GeSiN2 (P-6m2)

GeSiN2 was derived from PbSiN2 (P-6m2; itself made from BN by substitution) by replacing Pb by Ge.

Method
The geometry is from rev-vdW-DF2 (VASP, 520 eV cutoff) under symmetry constraints.

Computing times, on virtual CPUs of a shared server
Method | k-points | One run
rev-vdW-DF2 (VASP) | 12×12×6 | 68 s on 1 CPU
r2SCAN+rVV10 (VASP) | 12×12×6 | 4.8 min on 1 CPU
One run is the wall time to compute the 4-atom cell from scratch, at fixed geometry with those k-points, plus any analysis of its bands, orbitals and charges, which differs between methods.

A machine-learned potential finds that this structure, once disturbed, distorts and gains at least 570 meV per atom. The density of states is a broadened average over interpolated bands, and can be 20% or more from the value at the Fermi level itself. The Fermi velocity is from interpolated bands, which at times puts it 10 to 20% too low.

Structure
{"space_group": "P-6m2 (No. 187)", "abc_angstrom": [3.176, 3.176, 5.432], "angles": [90, 90, 120], "sites": [["N", "1e", 0.6667, 0.3333, 0], ["N", "1d", 0.3333, 0.6667, 0.5], ["Si", "1b", 0, 0, 0.5], ["Ge", "1a", 0, 0, 0]]}

Stability
In rev-vdW-DF2 it is unstable against its elements.

Properties
Formation energy (eV/atom): rev-vdW-DF2 gives 0.185
Volume per atom (Å³): rev-vdW-DF2 gives 11.86
Density of states at E_F (states/eV per atom): rev-vdW-DF2 gives 0.47
Mean Fermi velocity (10⁵ m/s): rev-vdW-DF2 gives 5.0

It has no band gap in rev-vdW-DF2.